Relaxed structures: Sc5Pd4Zn

Films of Sc5Pd4Zn with (110) faces were cut to different thicknesses. Each has the bulk's composition, and bare surfaces. The in-plane lattice was held at the bulk's, and all atoms relaxed.

The (110) surface of Sc5Pd4Zn (P4/mmm), 4.6 Å film, relaxed in r2SCAN:
20
Lattice="16.5774 0 0 0 4.6571 0 0 0 15.3105" pbc="T T F"
Sc 6.553 2.329 6.444
Sc 10.024 2.329 6.444
Sc 0 2.329 6.479
Sc 3.298 2.329 6.49
Sc 13.28 2.329 6.49
Pd 1.646 0 6.737
Pd 5.01 0 6.737
Zn 8.289 0 6.65
Pd 11.567 0 6.737
Pd 14.931 0 6.737
Pd 1.646 2.329 8.574
Pd 5.01 2.329 8.574
Pd 11.567 2.329 8.574
Pd 14.931 2.329 8.574
Zn 8.289 2.329 8.66
Sc 0 0 8.832
Sc 3.298 0 8.821
Sc 13.28 0 8.821
Sc 6.553 0 8.867
Sc 10.024 0 8.867

The (110) surface of Sc5Pd4Zn (P4/mmm), 4.6 Å film, relaxed in PBEsol:
20
Lattice="16.4132 0 0 0 4.6208 0 0 0 15.3105" pbc="T T F"
Sc 6.482 2.31 6.447
Sc 9.931 2.31 6.447
Sc 0 2.31 6.474
Sc 3.26 2.31 6.484
Sc 13.153 2.31 6.484
Pd 1.629 0 6.748
Pd 4.951 0 6.747
Zn 8.207 0 6.678
Pd 11.463 0 6.747
Pd 14.785 0 6.748
Pd 1.629 2.31 8.562
Pd 4.951 2.31 8.564
Zn 8.207 2.31 8.632
Pd 11.463 2.31 8.564
Pd 14.785 2.31 8.562
Sc 0 0 8.837
Sc 3.26 0 8.826
Sc 13.153 0 8.826
Sc 6.482 0 8.863
Sc 9.931 0 8.863

The (110) surface of Sc5Pd4Zn (P4/mmm), 6.9 Å film, relaxed in r2SCAN:
30
Lattice="16.5774 0 0 0 4.6571 0 0 0 17.621" pbc="T T F"
Sc 6.592 2.329 6.446
Sc 9.985 2.329 6.446
Zn 8.289 0 6.489
Sc 0 2.329 6.504
Sc 3.303 2.329 6.497
Sc 13.274 2.329 6.497
Pd 1.66 0 6.711
Pd 4.995 0 6.692
Pd 11.583 0 6.692
Pd 14.918 0 6.711
Sc 0 0 8.81
Sc 3.335 0 8.81
Sc 6.621 0 8.81
Sc 9.957 0 8.81
Sc 13.242 0 8.81
Pd 1.686 2.329 8.81
Pd 5.034 2.329 8.81
Zn 8.289 2.329 8.81
Pd 11.543 2.329 8.81
Pd 14.892 2.329 8.81
Pd 1.66 0 10.91
Pd 4.995 0 10.929
Pd 11.583 0 10.929
Pd 14.918 0 10.91
Zn 8.289 0 11.132
Sc 0 2.329 11.117
Sc 3.303 2.329 11.124
Sc 13.274 2.329 11.124
Sc 6.592 2.329 11.175
Sc 9.985 2.329 11.175

The (110) surface of Sc5Pd4Zn (P4/mmm), 6.9 Å film, relaxed in PBEsol:
30
Lattice="16.4132 0 0 0 4.6208 0 0 0 17.621" pbc="T T F"
Zn 8.207 0 6.524
Sc 0 2.31 6.516
Sc 3.268 2.31 6.508
Sc 6.517 2.31 6.466
Sc 9.897 2.31 6.466
Sc 13.145 2.31 6.508
Pd 1.643 0 6.722
Pd 4.943 0 6.704
Pd 11.471 0 6.704
Pd 14.77 0 6.722
Sc 0 0 8.81
Sc 3.302 0 8.81
Sc 6.559 0 8.81
Sc 9.854 0 8.81
Sc 13.112 0 8.81
Pd 1.669 2.31 8.81
Pd 4.979 2.31 8.81
Zn 8.207 2.31 8.81
Pd 11.434 2.31 8.81
Pd 14.744 2.31 8.81
Pd 1.643 0 10.899
Pd 4.943 0 10.917
Pd 11.471 0 10.917
Pd 14.77 0 10.899
Zn 8.207 0 11.097
Sc 0 2.31 11.105
Sc 3.268 2.31 11.113
Sc 13.145 2.31 11.113
Sc 6.517 2.31 11.155
Sc 9.897 2.31 11.155
